Computed properties of Hg2MnTcF12 (C2/m)

This crystal was built from HgTcF6 (C2/m) by replacing 50% of the Tc by Mn in an ordered pattern.

How was it computed?
VASP relaxed the cell in r2SCAN+D3(BJ), with PBE PAW potentials (F, Mn_pv, Tc_pv, Hg), a 520 eV cutoff, Gaussian smearing of 0.1 eV. That geometry also served for the hybrid HSE06+D3(BJ) (VASP).

Computing times, on virtual CPUs of a shared Intel Xeon server
Method | k-points | One run
r2SCAN+D3(BJ) (VASP) | 6×5×5 | 9.3 min on 16 CPUs
HSE06+D3(BJ) (VASP) | 3×3×3 | 40 min on 16 CPUs
One run is the wall time to compute the 16-atom cell from scratch, at fixed geometry with those k-points, plus any analysis of its bands, orbitals and charges, which differs between methods.

A machine-learned potential finds that this structure, once disturbed, distorts and gains at least 47 meV per atom. Spin-orbit coupling is left out of the properties listed below, though the crystal holds Hg. The formation energy's elemental references include antiferromagnetic fcc Mn. The spins were started parallel, and another order may lie lower.

Where are the atoms?
The crystal is monoclinic (C2/m). Its primitive cell in fractional coordinates:
a, b, c = 5.509, 6.512, 6.512 Å; α, β, γ = 73.42°, 106.31°, 106.31°
F 0.0992 0.3258 0.3258
F 0.6223 0.8388 0.8388
F 0.4008 0.1742 0.1742
F 0.8777 0.6612 0.6612
F 0.7224 0.5308 0.2129
F 0.213 0.046 0.7173
F 0.7776 0.9692 0.2871
F 0.287 0.454 0.7827
F 0.7776 0.2871 0.9692
F 0.287 0.7827 0.454
F 0.7224 0.2129 0.5308
F 0.213 0.7173 0.046
Mn 0.75 0.25 0.25
Tc 0.25 0.75 0.75
Hg 0.0081 0.0101 0.0101
Hg 0.4919 0.4899 0.4899

What does the calculation predict?
Band gap (eV): r2SCAN+D3(BJ) gives 1.11, HSE06+D3(BJ) gives 1.06
Formation energy (eV/atom): r2SCAN+D3(BJ) gives −2.178
Spin moment per atom (μB): r2SCAN+D3(BJ) gives 0.00, HSE06+D3(BJ) gives 0.25
Volume per atom (Å³): r2SCAN+D3(BJ) gives 13.11

In r2SCAN+D3(BJ) the gap is nearly direct in this ordered cell; the valence edge is mainly Tc d and F p; the conduction edge is mainly Mn d and F p. With 8×6×6 k-points in place of 6×5×5, r2SCAN+D3(BJ) converged to another spin state. Local-orbital LDA in the program SIESTA disagrees on the band gap, giving 0.00 eV. BEEF-vdW typically makes a semiconductor's gap 0.9 eV too narrow. BEEF-vdW in the program VASP disagrees on the band gap, giving 0.00 eV. PBEsol+DMFT in the program w2dynamics has no result, as its self-consistent loop didn't settle.